Dy2TbCoAu2 (P21/m)

The starting structure is that of Dy3Pd2Ni (P21/m), with the Dy on one of its sites replaced by Tb, Ni replaced by Co, and Pd replaced by Au.

VASP relaxed the atoms and the lattice in PBE, with PBE PAW potentials (Co, Tb_3, Dy_3, Au), a 520 eV cutoff, Gaussian smearing of 0.1 eV and 5×6×3 k-points along the computed cell's own vectors. The spins are collinear and spin–orbit coupling is left out, so no moment has an orbital part. An atom's moment is the part within a sphere round it, so the atoms' moments needn't add up to the cell's.

Computing times, on virtual CPUs of a shared Intel Xeon server
Method | k-points | Work | Runs | Total CPU time
PBE (VASP) | 5×6×3 | 1 cell of 12 atoms, relaxed | 8 | 8.6 h
A total includes any relaxation, mostly from another method's geometry, and further runs for band edges, spin states, other properties or references, whose cells and meshes can differ.

The 4f electrons of Tb are frozen in the core, as in Tb³⁺, so no computed moment includes theirs. By Hund's rules the free ion has 9 μB, from spin and orbit together, and a crystal's field can lower that. The 4f electrons of Dy are frozen in the core, as in Dy³⁺, so no computed moment includes theirs. By Hund's rules the free ion has 10 μB, from spin and orbit together, and a crystal's field can lower that. The PBE formation energy is against the pure elements, each relaxed by the same method, and has no fitted corrections. In a test on known compounds, such values lay typically 0.05 eV per atom from measured enthalpies, and over 0.18 in one case of ten. It doesn't show whether the crystal is stable against other compounds.

The crystal is monoclinic (P21/m). Its 12-atom cell in POSCAR format:
Dy2TbCoAu2
1.0
5.6222 0 -0.007
0 4.5252 0
-1.378 0 10.6722
Co Tb Dy Au
2 2 4 4
Direct
0.2281 0.75 0.3574
0.7719 0.25 0.6426
0.8896 0.75 0.1316
0.1104 0.25 0.8684
0.5975 0.75 0.7768
0.4025 0.25 0.2232
0.7224 0.75 0.4575
0.2776 0.25 0.5425
0.3518 0.75 0.03
0.6482 0.25 0.97
0.072 0.75 0.6845
0.928 0.25 0.3155

Spin moments in μB, without the 4f electrons of Tb and Dy, in the same order of atoms:
PBE: 0.00 0.00 0.00 0.00 0.00 0.00 0.00 0.00 0.00 0.00 0.00 0.00

Net spin moment of the 12-atom cell, without the 4f electrons of Tb and Dy: PBE gives 0.00 μB
Formation energy: PBE gives −0.625 eV/atom
Volume: PBE gives 22.62 Å³ per atom

In PBE the state given has no atom with a moment of 0.1 μB or more, and no gap or one of under 0.1 eV. Its spins started with sizes of 2.5 μB on Co. The crystal was first relaxed from a start with parallel spins, and two other patterns of signs were then tried at that geometry. Both ended with much the same moments as the first. An order that wasn't tried may lie lower. The relaxation kept the symmetry of the atoms and their starting spins. Any distortions of under 0.02 Å were then averaged out.